Relaxed structures: Pd5Ag

Biaxial strain was applied to Pd5Ag in the (001) plane. Positive strain is tensile. Indices refer to the conventional cell of the ordered crystal (C2/m). On the cubic axes of the simpler crystal in which Ag and Pd aren't told apart, (001) is of the type {111}. The atoms and the rest of the lattice relaxed, so that the only stress is the imposed one.

Pd5Ag (C2/m), relaxed in LDA (our DFT code):
{"group": "C2/m", "cell": {"a": 4.735, "b": 8.196, "c": 4.736, "beta": 109.7}, "sites": [["Ag", "2d", 0, 0.5, 0.5], ["Pd", "2a", 0, 0, 0], ["Pd", "4g", 0, 0.3312, 0], ["Pd", "4h", 0, 0.1659, 0.5]]}

Pd5Ag (C2/m), relaxed in r2SCAN+D3(BJ)-ATM (our DFT code):
{"group": "C2/m", "cell": {"a": 4.822, "b": 8.31, "c": 4.826, "beta": 110.08}, "sites": [["Ag", "2d", 0, 0.5, 0.5], ["Pd", "2a", 0, 0, 0], ["Pd", "4g", 0, 0.3312, 0], ["Pd", "4h", 0, 0.1659, 0.5]]}

Pd5Ag (C2/m), relaxed in optB88-vdW (CP2K):
{"group": "C2/m", "cell": {"a": 4.887, "b": 8.442, "c": 4.889, "beta": 109.83}, "sites": [["Ag", "2d", 0, 0.5, 0.5], ["Pd", "2a", 0, 0, 0], ["Pd", "4g", 0, 0.3307, 0], ["Pd", "4h", 0, 0.1658, 0.5]]}

Pd5Ag (C2/m), -2% biaxial strain in the (001) plane, relaxed in r2SCAN (our DFT code):
{"group": "C2/m", "cell": {"a": 4.738, "b": 8.173, "c": 4.91, "beta": 109.37}, "sites": [["Ag", "2d", 0, 0.5, 0.5], ["Pd", "2a", 0, 0, 0], ["Pd", "4g", 0, 0.3319, 0], ["Pd", "4h", 0, 0.1661, 0.5]]}

Pd5Ag (C2/m), -2% biaxial strain in the (001) plane, relaxed in PBEsol (VASP):
{"group": "C2/m", "cell": {"a": 4.69, "b": 8.102, "c": 4.853, "beta": 109.15}, "sites": [["Ag", "2d", 0, 0.5, 0.5], ["Pd", "2a", 0, 0, 0], ["Pd", "4g", 0, 0.3318, 0], ["Pd", "4h", 0, 0.1662, 0.5]]}

Pd5Ag (C2/m), -2% biaxial strain in the (001) plane, relaxed in LDA (our DFT code):
{"group": "C2/m", "cell": {"a": 4.642, "b": 8.029, "c": 4.804, "beta": 109.05}, "sites": [["Ag", "2d", 0, 0.5, 0.5], ["Pd", "2a", 0, 0, 0], ["Pd", "4g", 0, 0.3319, 0], ["Pd", "4h", 0, 0.1662, 0.5]]}

Pd5Ag (C2/m), -2% biaxial strain in the (001) plane, relaxed in r2SCAN+D3(BJ)-ATM (our DFT code):
{"group": "C2/m", "cell": {"a": 4.725, "b": 8.145, "c": 4.893, "beta": 109.4}, "sites": [["Ag", "2d", 0, 0.5, 0.5], ["Pd", "2a", 0, 0, 0], ["Pd", "4g", 0, 0.3319, 0], ["Pd", "4h", 0, 0.1661, 0.5]]}

Pd5Ag (C2/m), -1% biaxial strain in the (001) plane, relaxed in r2SCAN (our DFT code):
{"group": "C2/m", "cell": {"a": 4.786, "b": 8.257, "c": 4.876, "beta": 109.73}, "sites": [["Ag", "2d", 0, 0.5, 0.5], ["Pd", "2a", 0, 0, 0], ["Pd", "4g", 0, 0.3315, 0], ["Pd", "4h", 0, 0.166, 0.5]]}

Pd5Ag (C2/m), -1% biaxial strain in the (001) plane, relaxed in PBEsol (VASP):
{"group": "C2/m", "cell": {"a": 4.738, "b": 8.184, "c": 4.821, "beta": 109.51}, "sites": [["Ag", "2d", 0, 0.5, 0.5], ["Pd", "2a", 0, 0, 0], ["Pd", "4g", 0, 0.3315, 0], ["Pd", "4h", 0, 0.1661, 0.5]]}

Pd5Ag (C2/m), -1% biaxial strain in the (001) plane, relaxed in LDA (our DFT code):
{"group": "C2/m", "cell": {"a": 4.689, "b": 8.111, "c": 4.77, "beta": 109.39}, "sites": [["Ag", "2d", 0, 0.5, 0.5], ["Pd", "2a", 0, 0, 0], ["Pd", "4g", 0, 0.3316, 0], ["Pd", "4h", 0, 0.1661, 0.5]]}

Pd5Ag (C2/m), -1% biaxial strain in the (001) plane, relaxed in r2SCAN+D3(BJ)-ATM (our DFT code):
{"group": "C2/m", "cell": {"a": 4.773, "b": 8.228, "c": 4.859, "beta": 109.73}, "sites": [["Ag", "2d", 0, 0.5, 0.5], ["Pd", "2a", 0, 0, 0], ["Pd", "4g", 0, 0.3316, 0], ["Pd", "4h", 0, 0.166, 0.5]]}

Pd5Ag (C2/m), +1% biaxial strain in the (001) plane, relaxed in r2SCAN (our DFT code):
{"group": "C2/m", "cell": {"a": 4.883, "b": 8.423, "c": 4.809, "beta": 110.42}, "sites": [["Ag", "2d", 0, 0.5, 0.5], ["Pd", "2a", 0, 0, 0], ["Pd", "4g", 0, 0.3308, 0], ["Pd", "4h", 0, 0.1657, 0.5]]}

Pd5Ag (C2/m), +1% biaxial strain in the (001) plane, relaxed in PBEsol (VASP):
{"group": "C2/m", "cell": {"a": 4.833, "b": 8.35, "c": 4.758, "beta": 110.19}, "sites": [["Ag", "2d", 0, 0.5, 0.5], ["Pd", "2a", 0, 0, 0], ["Pd", "4g", 0, 0.3307, 0], ["Pd", "4h", 0, 0.1658, 0.5]]}

Pd5Ag (C2/m), +1% biaxial strain in the (001) plane, relaxed in LDA (our DFT code):
{"group": "C2/m", "cell": {"a": 4.784, "b": 8.275, "c": 4.704, "beta": 110.06}, "sites": [["Ag", "2d", 0, 0.5, 0.5], ["Pd", "2a", 0, 0, 0], ["Pd", "4g", 0, 0.3308, 0], ["Pd", "4h", 0, 0.1657, 0.5]]}

Pd5Ag (C2/m), +1% biaxial strain in the (001) plane, relaxed in r2SCAN+D3(BJ)-ATM (our DFT code):
{"group": "C2/m", "cell": {"a": 4.869, "b": 8.395, "c": 4.792, "beta": 110.4}, "sites": [["Ag", "2d", 0, 0.5, 0.5], ["Pd", "2a", 0, 0, 0], ["Pd", "4g", 0, 0.3308, 0], ["Pd", "4h", 0, 0.1657, 0.5]]}

Pd5Ag (C2/m), +2% biaxial strain in the (001) plane, relaxed in r2SCAN (our DFT code):
{"group": "C2/m", "cell": {"a": 4.931, "b": 8.507, "c": 4.776, "beta": 110.75}, "sites": [["Ag", "2d", 0, 0.5, 0.5], ["Pd", "2a", 0, 0, 0], ["Pd", "4g", 0, 0.3303, 0], ["Pd", "4h", 0, 0.1655, 0.5]]}

Pd5Ag (C2/m), +2% biaxial strain in the (001) plane, relaxed in PBEsol (VASP):
{"group": "C2/m", "cell": {"a": 4.881, "b": 8.432, "c": 4.726, "beta": 110.52}, "sites": [["Ag", "2d", 0, 0.5, 0.5], ["Pd", "2a", 0, 0, 0], ["Pd", "4g", 0, 0.3303, 0], ["Pd", "4h", 0, 0.1656, 0.5]]}

Pd5Ag (C2/m), +2% biaxial strain in the (001) plane, relaxed in LDA (our DFT code):
{"group": "C2/m", "cell": {"a": 4.832, "b": 8.357, "c": 4.672, "beta": 110.39}, "sites": [["Ag", "2d", 0, 0.5, 0.5], ["Pd", "2a", 0, 0, 0], ["Pd", "4g", 0, 0.3304, 0], ["Pd", "4h", 0, 0.1655, 0.5]]}

Pd5Ag (C2/m), +2% biaxial strain in the (001) plane, relaxed in r2SCAN+D3(BJ)-ATM (our DFT code):
{"group": "C2/m", "cell": {"a": 4.917, "b": 8.478, "c": 4.76, "beta": 110.73}, "sites": [["Ag", "2d", 0, 0.5, 0.5], ["Pd", "2a", 0, 0, 0], ["Pd", "4g", 0, 0.3304, 0], ["Pd", "4h", 0, 0.1654, 0.5]]}

Pd5Ag (C2/m), +2% biaxial strain in the (001) plane, relaxed in optB88-vdW (CP2K):
{"group": "C2/m", "cell": {"a": 4.987, "b": 8.607, "c": 4.827, "beta": 110.54}, "sites": [["Ag", "2d", 0, 0.5, 0.5], ["Pd", "2a", 0, 0, 0], ["Pd", "4g", 0, 0.3297, 0], ["Pd", "4h", 0, 0.1654, 0.5]]}

Pd5Ag (C2/m), +2% biaxial strain in the (001) plane, other dimensions held, relaxed in r2SCAN (our DFT code):
{"group": "C2/m", "cell": {"a": 4.931, "b": 8.507, "c": 4.852, "beta": 110.39}, "sites": [["Ag", "2d", 0, 0.5, 0.5], ["Pd", "2a", 0, 0, 0], ["Pd", "4g", 0, 0.3304, 0], ["Pd", "4h", 0, 0.1656, 0.5]]}

Pd5Ag (C2/m), +2% biaxial strain in the (001) plane, other dimensions held, relaxed in PBEsol (VASP):
{"group": "C2/m", "cell": {"a": 4.881, "b": 8.432, "c": 4.8, "beta": 110.22}, "sites": [["Ag", "2d", 0, 0.5, 0.5], ["Pd", "2a", 0, 0, 0], ["Pd", "4g", 0, 0.3303, 0], ["Pd", "4h", 0, 0.1657, 0.5]]}

Pd5Ag (C2/m), +2% biaxial strain in the (001) plane, other dimensions held, relaxed in LDA (our DFT code):
{"group": "C2/m", "cell": {"a": 4.832, "b": 8.357, "c": 4.748, "beta": 110.11}, "sites": [["Ag", "2d", 0, 0.5, 0.5], ["Pd", "2a", 0, 0, 0], ["Pd", "4g", 0, 0.3305, 0], ["Pd", "4h", 0, 0.1656, 0.5]]}

Pd5Ag (C2/m), +2% biaxial strain in the (001) plane, other dimensions held, relaxed in r2SCAN+D3(BJ)-ATM (our DFT code):
{"group": "C2/m", "cell": {"a": 4.918, "b": 8.478, "c": 4.836, "beta": 110.42}, "sites": [["Ag", "2d", 0, 0.5, 0.5], ["Pd", "2a", 0, 0, 0], ["Pd", "4g", 0, 0.3305, 0], ["Pd", "4h", 0, 0.1656, 0.5]]}
